Relaxed structures: CaMgO4

Films of CaMgO4 with (001) faces were cut to different thicknesses. Each has the bulk's composition, and bare surfaces. The in-plane lattice was held at the bulk's, and all atoms relaxed.

The (001) surface of CaMgO4 (P21/c), 5.2 Å film, relaxed in PBEsol (Quantum ESPRESSO):
12
Lattice="5.1099 0 0 0 5.0201 0 0 0 16.569" pbc="T T F"
O 4.551 0.271 6.596
O 2.785 3.04 6.558
Ca 5.027 2.586 6.857
Mg 2.57 4.968 7.237
O 2.117 1.971 7.375
O 0.488 4.734 7.513
O 4.48 2.224 9.056
O 2.852 4.481 9.194
Mg 2.398 2.458 9.332
Ca 5.052 0.076 9.712
O 2.184 0.53 10.011
O 0.417 2.781 9.973

The (001) surface of CaMgO4 (P21/c), 7.8 Å film, relaxed in PBEsol (Quantum ESPRESSO):
18
Lattice="5.1099 0 0 0 5.0201 0 0 0 19.1538" pbc="T T F"
O 4.458 0.341 6.477
O 2.783 3.036 6.651
Ca 5.049 2.541 6.88
Mg 2.523 5.014 7.169
O 0.435 4.767 7.321
O 2.14 2.018 7.549
O 4.499 2.255 9.103
O 2.757 4.52 9.112
Ca 5.016 0 9.577
Mg 2.461 2.51 9.577
O 2.164 0.5 10.042
O 0.423 2.765 10.05
O 2.782 3.002 11.605
O 4.487 0.254 11.833
Mg 2.398 0.006 11.985
Ca 4.982 2.479 12.273
O 2.138 1.984 12.503
O 0.464 4.679 12.677

The (001) surface of CaMgO4 (P21/c), 10.3 Å film, relaxed in PBEsol (Quantum ESPRESSO):
24
Lattice="5.1099 0 0 0 5.0201 0 0 0 21.7385" pbc="T T F"
O 4.442 0.321 6.485
O 2.766 3.022 6.67
Ca 5.035 2.535 6.85
Mg 2.518 4.995 7.203
O 0.432 4.744 7.308
O 2.109 1.992 7.544
O 4.455 2.233 9.052
O 2.742 4.524 9.17
Ca 5.04 0.017 9.552
Mg 2.437 2.488 9.563
O 0.399 2.763 9.962
O 2.174 0.487 10.14
O 2.7 2.997 11.599
O 4.475 0.253 11.777
Ca 4.944 2.528 12.186
Mg 2.437 4.998 12.176
O 2.132 2.014 12.568
O 0.42 4.743 12.687
O 2.766 4.502 14.195
O 4.443 2.234 14.43
Mg 2.356 2.485 14.535
Ca 4.949 0.025 14.888
O 2.108 0.512 15.069
O 0.432 2.831 15.254
